Relaxed structures: MgHgSeTe

One point defect at a time was put into MgHgSeTe: Mg vacancy; Mg-on-Te antisite; H interstitial. The perfect cell has 28 atoms. Its lattice was held, and the atoms relaxed.

A neutral Mg vacancy in MgHgSeTe (R3m), 28-atom cell, relaxed in r2SCAN (VASP):
{"group": "R3", "cell": {"a": 11.768, "c": 21.674}, "sites": [["Hg", "3a", 0, 0, 0.4943], ["Hg", "9b", 0.0458, 0.8077, 0.1514], ["Hg", "9b", 0.1523, 0.4456, 0.4961], ["Mg", "9b", 0.0399, 0.8042, 0.6772], ["Mg", "9b", 0.144, 0.4294, 0.0099], ["Se", "3a", 0, 0, 0.3708], ["Se", "9b", 0.0501, 0.8009, 0.0326], ["Se", "9b", 0.1395, 0.4316, 0.3719], ["Te", "3a", 0, 0, 0.8942], ["Te", "9b", 0.0488, 0.8085, 0.5447], ["Te", "9b", 0.1438, 0.4322, 0.8769]]}

A neutral Mg vacancy in MgHgSeTe (R3m), 28-atom cell, relaxed in PBEsol (VASP):
{"group": "R3", "cell": {"a": 11.737, "c": 21.445}, "sites": [["Hg", "3a", 0, 0, 0.4948], ["Hg", "9b", 0.0458, 0.8075, 0.1518], ["Hg", "9b", 0.1521, 0.4449, 0.4971], ["Mg", "9b", 0.04, 0.803, 0.6778], ["Mg", "9b", 0.1441, 0.4279, 0.0102], ["Se", "3a", 0, 0, 0.3707], ["Se", "9b", 0.0486, 0.8061, 0.0315], ["Se", "9b", 0.1395, 0.4315, 0.3723], ["Te", "3a", 0, 0, 0.8949], ["Te", "9b", 0.0483, 0.8079, 0.5438], ["Te", "9b", 0.1438, 0.432, 0.8759]]}

A neutral Mg-on-Te antisite in MgHgSeTe (R3m), 28-atom cell, spin-polarized, relaxed in r2SCAN (VASP):
{"group": "R3", "cell": {"a": 11.768, "c": 21.674}, "sites": [["Hg", "3a", 0, 0, 0.0508], ["Hg", "9b", 0.0536, 0.8067, 0.7549], ["Hg", "9b", 0.1636, 0.0457, 0.4008], ["Mg", "3a", 0, 0, 0.5158], ["Mg", "3a", 0, 0, 0.6567], ["Mg", "9b", 0.0579, 0.8171, 0.2376], ["Mg", "9b", 0.133, 0.4189, 0.5708], ["Se", "3a", 0, 0, 0.9266], ["Se", "9b", 0.042, 0.8309, 0.5911], ["Se", "9b", 0.1524, 0.4298, 0.9367], ["Te", "9b", 0.0714, 0.8247, 0.1055], ["Te", "9b", 0.1271, 0.4048, 0.436]]}

A neutral Mg-on-Te antisite in MgHgSeTe (R3m), 28-atom cell, spin-polarized, relaxed in PBEsol (VASP):
{"group": "R3", "cell": {"a": 11.737, "c": 21.445}, "sites": [["Hg", "3a", 0, 0, 0.0542], ["Hg", "9b", 0.0553, 0.8075, 0.7442], ["Hg", "9b", 0.1614, 0.0396, 0.4009], ["Mg", "3a", 0, 0, 0.5195], ["Mg", "3a", 0, 0, 0.665], ["Mg", "9b", 0.0568, 0.8151, 0.2375], ["Mg", "9b", 0.1337, 0.4209, 0.5721], ["Se", "3a", 0, 0, 0.9284], ["Se", "9b", 0.0434, 0.8307, 0.5946], ["Se", "9b", 0.1531, 0.4319, 0.9382], ["Te", "9b", 0.0735, 0.8218, 0.1041], ["Te", "9b", 0.128, 0.4039, 0.4361]]}

A neutral H interstitial in MgHgSeTe (R3m), 28-atom cell, relaxed in r2SCAN (VASP):
{"group": "R3", "cell": {"a": 11.768, "c": 21.674}, "sites": [["H", "3a", 0, 0, 0.5162], ["Hg", "3a", 0, 0, 0.3472], ["Hg", "9b", 0.0418, 0.8079, 0.0092], ["Hg", "9b", 0.1378, 0.4214, 0.3548], ["Mg", "3a", 0, 0, 0.8644], ["Mg", "9b", 0.0367, 0.8511, 0.5299], ["Mg", "9b", 0.1568, 0.4232, 0.8663], ["Se", "3a", 0, 0, 0.2243], ["Se", "9b", 0.0275, 0.7934, 0.8882], ["Se", "9b", 0.1233, 0.4053, 0.2314], ["Te", "3a", 0, 0, 0.7324], ["Te", "9b", 0.0392, 0.8055, 0.4009], ["Te", "9b", 0.145, 0.4351, 0.7349]]}

A neutral H interstitial in MgHgSeTe (R3m), 28-atom cell, relaxed in PBEsol (VASP):
{"group": "R3", "cell": {"a": 11.737, "c": 21.445}, "sites": [["H", "3a", 0, 0, 0.5175], ["Hg", "3a", 0, 0, 0.3472], ["Hg", "9b", 0.0415, 0.807, 0.0101], ["Hg", "9b", 0.1383, 0.422, 0.3542], ["Mg", "3a", 0, 0, 0.8651], ["Mg", "9b", 0.0374, 0.8497, 0.5309], ["Mg", "9b", 0.1589, 0.4221, 0.8666], ["Se", "3a", 0, 0, 0.2239], ["Se", "9b", 0.0235, 0.7903, 0.8881], ["Se", "9b", 0.1223, 0.4036, 0.2307], ["Te", "3a", 0, 0, 0.7319], ["Te", "9b", 0.04, 0.8062, 0.4005], ["Te", "9b", 0.1443, 0.4349, 0.7342]]}
